Relaxed structures: MgO

In MgO, one O atom in 16 was replaced by N, F or As. All runs used one cell of 32 atoms, in which the atoms and the lattice relaxed.

As substituting for O in MgO (Fm-3m), 1 in 16, spin-polarized, relaxed in PBEsol (VASP):
{"group": "Im-3m", "cell": {"a": 8.651}, "sites": [["As", "2a", 0, 0, 0], ["Mg", "8c", 0.25, 0.25, 0.25], ["Mg", "12d", 0, 0.25, 0.5], ["Mg", "12e", 0, 0, 0.2741], ["O", "6b", 0, 0, 0.5], ["O", "24h", 0, 0.2565, 0.2565]]}
